MgLa2NbO6 (R-3)

The starting structure is a calculated one from the Alexandria database (agm002174873).

Our DFT code relaxed the cell in r2SCAN, with our DFT code's soft PAW datasets, plane waves to 500 eV, Gaussian smearing of 0.1 eV. That geometry also served for the hybrid HSE06 (our DFT code). A copy was also relaxed with PBEsol (our DFT code) and the machine-learned potential SevenNet-0.

Computing times, on virtual CPUs of a shared AMD EPYC server
Method | k-points | One run
r2SCAN (our DFT code) | 7×7×7 | 52 s on 1 CPU
r2SCAN (VASP) | 7×7×7 | not given
PBEsol (our DFT code) | 7×7×7 | 33 s on 1 CPU
r2SCAN+rVV10 (our DFT code) | 7×7×7 | 52 s on 2 CPUs
HSE06 (our DFT code) | 7×7×7 | 1.8 min on 6 CPUs
SevenNet-0 | n/a | under 1 s on 1 CPU
PBEsol+DMFT (w2dynamics) | 8×8×8 | not given
One run is the wall time to compute the 10-atom cell from scratch, at fixed geometry with those k-points, plus any analysis of its bands, orbitals and charges, which differs between methods. DMFT's k-points and times are for primitive cells, which can have fewer atoms, and one run covers its bands and all the iterations of its loop.

HSE06 tends to make a metal's bands too wide and its moments too large, so a GGA is often nearer to measurement. The density of states is a broadened average over interpolated bands, and can be 20% or more from the value at the Fermi level itself.

The crystal is trigonal (R-3). Its primitive cell in fractional coordinates:
a, b, c = 5.54, 5.54, 5.54 Å; α, β, γ = 62.56°, 62.56°, 62.56°
O 0.8284 0.2484 0.6674
O 0.1716 0.7516 0.3326
O 0.2484 0.6674 0.8284
O 0.7516 0.3326 0.1716
O 0.6674 0.8284 0.2484
O 0.3326 0.1716 0.7516
Mg 0 0 0
Nb 0.5 0.5 0.5
La 0.7476 0.7476 0.7476
La 0.2524 0.2524 0.2524

Formation energy (eV/atom): r2SCAN gives −3.301, PBEsol gives −3.097, SevenNet-0 gives −3.036
Volume per atom (Å³): r2SCAN gives 12.71, PBEsol gives 12.50, SevenNet-0 gives 13.06
Bulk modulus (GPa): PBEsol gives 158
Density of states at E_F (states/eV per atom): r2SCAN gives 0.45, HSE06 gives 0.35, PBEsol gives 0.48
Shear modulus (GPa): PBEsol gives 50
Debye temperature from elasticity (K): PBEsol gives 400
Highest phonon at Γ (cm⁻¹): PBEsol gives 703, SevenNet-0 gives 634

It has no band gap in r2SCAN. It has none in HSE06 either. Dynamical mean-field theory (PBEsol+DMFT in w2dynamics; U = 3.1 eV and J = 0.48 eV on Nb d; a static U of 8 eV on O p; no 4f states) describes the paramagnet at 600 K. Such results depend on U and J, and a gap is typically 0.6 eV off. The paramagnet is an insulator, whose states are 68% Nb d just below the gap and 74% just above. It has a gap of about 0.4 eV and unscreened d moments of up to 0.8 μB.

At 0 K, PBEsol finds no imaginary vibration at the zone centre, though SevenNet-0 finds it unstable, with imaginary vibration at the zone centre (down to 26i cm⁻¹).